Relaxed structures: Ba3SrNb2O9

In Ba3SrNb2O9, a fraction x of the Ba atoms was replaced by Ca. Every composition used one cell of 15 atoms with 3 of these sites, and the atoms and the lattice relaxed.

Ba3SrNb2O9 (P-3m1), relaxed in AM05 (VASP):
{"group": "P-3m1", "cell": {"a": 5.932, "c": 7.822}, "sites": [["Ba", "1a", 0, 0, 0], ["Ba", "2d", "1/3", "2/3", 0.2761], ["Nb", "2d", "1/3", "2/3", 0.8305], ["O", "3e", 0, 0.5, 0], ["O", "6i", 0.1736, 0.3473, 0.707], ["Sr", "1b", 0, 0, 0.5]]}

Ba2CaSrNb2O9 (P-3m1), unstable to distortion according to a learned potential, relaxed in PBEsol (our DFT code):
{"group": "P-3m1", "cell": {"a": 5.805, "c": 7.759}, "sites": [["Ba", "2d", "1/3", "2/3", 0.2801], ["Ca", "1a", 0, 0, 0], ["Nb", "2d", "1/3", "2/3", 0.8347], ["O", "3e", 0, 0.5, 0], ["O", "6i", 0.1705, 0.3411, 0.7134], ["Sr", "1b", 0, 0, 0.5]]}

Ba2CaSrNb2O9 (P-3m1), unstable to distortion according to a learned potential, relaxed in AM05 (VASP):
{"group": "P-3m1", "cell": {"a": 5.843, "c": 7.864}, "sites": [["Ba", "2d", "1/3", "2/3", 0.2728], ["Ca", "1a", 0, 0, 0], ["Nb", "2d", "1/3", "2/3", 0.8336], ["O", "3e", 0, 0.5, 0], ["O", "6i", 0.1697, 0.3394, 0.714], ["Sr", "1b", 0, 0, 0.5]]}

Ba2CaSrNb2O9 (P-3m1), unstable to distortion according to a learned potential, relaxed in r2SCAN+D3(BJ) (our DFT code):
{"group": "P-3m1", "cell": {"a": 5.837, "c": 7.684}, "sites": [["Ba", "2d", "1/3", "2/3", 0.2918], ["Ca", "1a", 0, 0, 0], ["Nb", "2d", "1/3", "2/3", 0.8358], ["O", "3e", 0, 0.5, 0], ["O", "6i", 0.1721, 0.3442, 0.7108], ["Sr", "1b", 0, 0, 0.5]]}

Ba2CaSrNb2O9 (P-3m1), unstable to distortion according to a learned potential, relaxed in HSE06 (our DFT code):
{"group": "P-3m1", "cell": {"a": 5.834, "c": 7.755}, "sites": [["Ba", "2d", "1/3", "2/3", 0.2825], ["Ca", "1a", 0, 0, 0], ["Nb", "2d", "1/3", "2/3", 0.8348], ["O", "3e", 0, 0.5, 0], ["O", "6i", 0.1726, 0.3452, 0.7129], ["Sr", "1b", 0, 0, 0.5]]}

BaCa2SrNb2O9 (P-3m1), unstable to distortion according to a learned potential, relaxed in PBEsol (our DFT code):
{"group": "P-3m1", "cell": {"a": 5.752, "c": 8.088}, "sites": [["Ba", "1a", 0, 0, 0], ["Ca", "2d", "1/3", "2/3", 0.2056], ["Nb", "2d", "1/3", "2/3", 0.8203], ["O", "3e", 0, 0.5, 0], ["O", "6i", 0.168, 0.336, 0.7161], ["Sr", "1b", 0, 0, 0.5]]}

BaCa2SrNb2O9 (P-3m1), unstable to distortion according to a learned potential, relaxed in AM05 (VASP):
{"group": "P-3m1", "cell": {"a": 5.797, "c": 8.167}, "sites": [["Ba", "1a", 0, 0, 0], ["Ca", "2d", "1/3", "2/3", 0.2007], ["Nb", "2d", "1/3", "2/3", 0.8192], ["O", "3e", 0, 0.5, 0], ["O", "6i", 0.1675, 0.335, 0.7158], ["Sr", "1b", 0, 0, 0.5]]}

BaCa2SrNb2O9 (P-3m1), unstable to distortion according to a learned potential, relaxed in r2SCAN+D3(BJ) (our DFT code):
{"group": "P-3m1", "cell": {"a": 5.773, "c": 8.067}, "sites": [["Ba", "1a", 0, 0, 0], ["Ca", "2d", "1/3", "2/3", 0.2095], ["Nb", "2d", "1/3", "2/3", 0.8203], ["O", "3e", 0, 0.5, 0], ["O", "6i", 0.1689, 0.3378, 0.7152], ["Sr", "1b", 0, 0, 0.5]]}

BaCa2SrNb2O9 (P-3m1), unstable to distortion according to a learned potential, relaxed in HSE06 (our DFT code):
{"group": "P-3m1", "cell": {"a": 5.784, "c": 8.095}, "sites": [["Ba", "1a", 0, 0, 0], ["Ca", "2d", "1/3", "2/3", 0.2065], ["Nb", "2d", "1/3", "2/3", 0.8199], ["O", "3e", 0, 0.5, 0], ["O", "6i", 0.1702, 0.3403, 0.7157], ["Sr", "1b", 0, 0, 0.5]]}

Ca3SrNb2O9 (P-3m1), unstable to distortion according to a learned potential, relaxed in AM05 (VASP):
{"group": "P-3m1", "cell": {"a": 5.681, "c": 8.167}, "sites": [["Ca", "1a", 0, 0, 0], ["Ca", "2d", "1/3", "2/3", 0.2045], ["Nb", "2d", "1/3", "2/3", 0.8239], ["O", "3e", 0, 0.5, 0], ["O", "6i", 0.1633, 0.3265, 0.722], ["Sr", "1b", 0, 0, 0.5]]}

Ca3SrNb2O9 (P-3m1), unstable to distortion according to a learned potential, relaxed in r2SCAN+D3(BJ) (our DFT code):
{"group": "P-3m1", "cell": {"a": 5.643, "c": 8.078}, "sites": [["Ca", "1a", 0, 0, 0], ["Ca", "2d", "1/3", "2/3", 0.2127], ["Nb", "2d", "1/3", "2/3", 0.8256], ["O", "3e", 0, 0.5, 0], ["O", "6i", 0.1642, 0.3283, 0.7225], ["Sr", "1b", 0, 0, 0.5]]}
